Crystal record: HfV3O8 (Pmmm)

The starting structure is that of VO2 (P4_2/mnm), with 1/4 of the V replaced by Hf in one ordered arrangement.

Method
The geometry is from PBEsol (our DFT code, 420 eV cutoff) under symmetry constraints. Single-point runs followed with PBEsol+U (VASP; U = 3.25 eV on V d). Values from the machine-learned potential SevenNet-l3i5 follow a separate relaxation.

Computing times, on virtual CPUs of a shared Intel Xeon (Granite Rapids) server
Method | k-points | One run
PBEsol (our DFT code) | 11×5×5 | 94 s on 2 CPUs
PBEsol+U (VASP) | 11×5×5 | not given
SevenNet-l3i5 | n/a | 1.9 s on 1 CPU
One run is the wall time to compute the 12-atom cell from scratch, at fixed geometry with those k-points, plus any analysis of its bands, orbitals and charges, which differs between methods.

The density of states is a broadened average over interpolated bands, and can be 20% or more from the value at the Fermi level itself. The spins were started parallel, and another order may lie lower.

Structure
The crystal is orthorhombic (Pmmm). Its primitive cell in extended XYZ format, in Å:
12
Lattice="2.9435 0 0 0 6.5261 0 0 0 6.5074" pbc="T T T"
O 0 0 4.536
O 0 0 1.972
O 1.472 1.974 3.254
O 1.472 4.552 3.254
O 0 3.263 1.375
O 0 3.263 5.133
O 1.472 5.319 0
O 1.472 1.207 0
V 0 0 0
V 1.472 0 3.254
V 0 3.263 3.254
Hf 1.472 3.263 0

Stability
At 0 K, SevenNet-l3i5 finds no imaginary vibration in a supercell of 24 atoms.

Properties
Band gap (eV): PBEsol gives 0.00, PBEsol+U gives 0.47
Formation energy (eV/atom): PBEsol gives −2.603
Spin moment per atom (μB): PBEsol gives 0.25, PBEsol+U gives 0.25
Volume per atom (Å³): PBEsol gives 10.42, SevenNet-l3i5 gives 10.92
Bulk modulus (GPa): SevenNet-l3i5 gives 237
Density of states within 0.4 eV of E_F (states/eV per atom): PBEsol gives 0.55

It has no band gap in PBEsol, and the states at the Fermi level are mainly V d. r2SCAN in our DFT code has no result, as it didn't converge within the allowed steps.